Relaxed structures: La2Rh2In

Films of La2Rh2In with (100) faces were cut to different thicknesses. Each has the bulk's composition, and bare surfaces. The in-plane lattice was held at the bulk's, and all atoms relaxed.

La2Rh2In (P4/mbm), relaxed in r2SCAN:
{"group": "P4/mbm", "cell": {"a": 7.666, "c": 3.98}, "sites": [["In", "2b", 0, 0, 0.5], ["La", "4g", 0.1712, 0.6712, 0], ["Rh", "4h", 0.1356, 0.3644, 0.5]]}

La2Rh2In (P4/mbm), relaxed in PBEsol:
{"group": "P4/mbm", "cell": {"a": 7.568, "c": 3.933}, "sites": [["In", "2b", 0, 0, 0.5], ["La", "4g", 0.1701, 0.6701, 0], ["Rh", "4h", 0.1353, 0.3647, 0.5]]}

La2Rh2In (P4/mbm), relaxed in r2SCAN+SOC:
{"group": "P4/mbm", "cell": {"a": 7.663, "c": 3.984}, "sites": [["In", "2b", 0, 0, 0.5], ["La", "4g", 0.1713, 0.6713, 0], ["Rh", "4h", 0.1354, 0.3646, 0.5]]}

The (100) surface of La2Rh2In (P4/mbm), 3.8 Å film, relaxed in r2SCAN:
5
Lattice="7.6651 0 0 0 3.9811 0 0 0 15.575" pbc="T T F"
La 4.889 0 6.252
Rh 2.544 1.991 7.67
In 0 1.991 7.787
Rh 5.121 1.991 7.905
La 2.776 0 9.323

The (100) surface of La2Rh2In (P4/mbm), 3.8 Å film, relaxed in PBEsol:
5
Lattice="7.5678 0 0 0 3.9327 0 0 0 15.575" pbc="T T F"
La 4.867 0 6.34
Rh 2.523 1.966 7.519
In 0 1.966 7.787
Rh 5.045 1.966 8.056
La 2.701 0 9.235

The (100) surface of La2Rh2In (P4/mbm), 3.8 Å film, relaxed in r2SCAN+SOC:
5
Lattice="7.6643 0 0 0 3.9826 0 0 0 15.575" pbc="T T F"
La 4.909 0 6.267
Rh 2.545 1.991 7.646
In 0 1.991 7.787
Rh 5.119 1.991 7.929
La 2.756 0 9.308

The (100) surface of La2Rh2In (P4/mbm), 7.6 Å film, relaxed in r2SCAN:
10
Lattice="7.6651 0 0 0 3.9811 0 0 0 19.3587" pbc="T T F"
La 4.282 0 6.336
In 0.268 1.991 7.159
Rh 2.828 1.991 7.584
Rh 5.46 1.991 8.009
La 2.493 0 9.617
La 6.326 0 9.741
Rh 1.627 1.991 11.35
Rh 6.66 1.991 11.775
In 4.101 1.991 12.2
La 0.449 0 13.023

The (100) surface of La2Rh2In (P4/mbm), 7.6 Å film, relaxed in PBEsol:
10
Lattice="7.5678 0 0 0 3.9327 0 0 0 19.3587" pbc="T T F"
La 4.368 0 6.366
In 0.205 1.966 7.243
Rh 2.785 1.966 7.467
Rh 5.335 1.966 8.161
La 2.442 0 9.479
La 6.226 0 9.88
Rh 1.551 1.966 11.197
Rh 6.569 1.966 11.891
In 3.989 1.966 12.115
La 0.584 0 12.993

The (100) surface of La2Rh2In (P4/mbm), 7.6 Å film, relaxed in r2SCAN+SOC:
10
Lattice="7.6643 0 0 0 3.9826 0 0 0 19.3587" pbc="T T F"
La 4.286 0 6.335
In 0.265 1.991 7.16
Rh 2.825 1.991 7.582
Rh 5.456 1.991 8.009
La 2.496 0 9.614
La 6.328 0 9.745
Rh 1.624 1.991 11.35
Rh 6.657 1.991 11.776
In 4.097 1.991 12.199
La 0.454 0 13.023

The (100) surface of La2Rh2In (P4/mbm), 11.4 Å film, relaxed in r2SCAN:
15
Lattice="7.6651 0 0 0 3.9811 0 0 0 23.1424" pbc="T T F"
La 4.508 0 6.333
In 0.186 1.991 7.093
Rh 2.828 1.991 7.328
Rh 5.423 1.991 8.111
La 2.275 0 9.25
La 6.219 0 10.02
Rh 1.209 1.991 11.035
In 3.833 1.991 11.571
Rh 6.456 1.991 12.107
La 1.446 0 13.122
La 5.391 0 13.892
Rh 2.242 1.991 15.032
Rh 4.837 1.991 15.815
In 7.48 1.991 16.049
La 3.157 0 16.81

The (100) surface of La2Rh2In (P4/mbm), 11.4 Å film, relaxed in PBEsol:
15
Lattice="7.5678 0 0 0 3.9327 0 0 0 23.1424" pbc="T T F"
La 4.525 0 6.397
In 0.149 1.966 7.234
Rh 2.801 1.966 7.3
Rh 5.302 1.966 8.279
La 2.309 0 9.237
La 6.172 0 10.094
Rh 1.164 1.966 10.929
In 3.784 1.966 11.571
Rh 6.404 1.966 12.213
La 1.395 0 13.048
La 5.259 0 13.905
Rh 2.266 1.966 14.863
Rh 4.767 1.966 15.842
In 7.419 1.966 15.909
La 3.043 0 16.746

The (100) surface of La2Rh2In (P4/mbm), 11.4 Å film, relaxed in r2SCAN+SOC:
15
Lattice="7.6643 0 0 0 3.9826 0 0 0 23.1424" pbc="T T F"
La 4.508 0 6.331
In 0.175 1.991 7.103
Rh 2.818 1.991 7.32
Rh 5.41 1.991 8.115
La 2.277 0 9.247
La 6.219 0 10.021
Rh 1.208 1.991 11.034
In 3.832 1.991 11.571
Rh 6.456 1.991 12.108
La 1.445 0 13.121
La 5.387 0 13.895
Rh 2.255 1.991 15.027
Rh 4.846 1.991 15.822
In 7.489 1.991 16.04
La 3.156 0 16.811
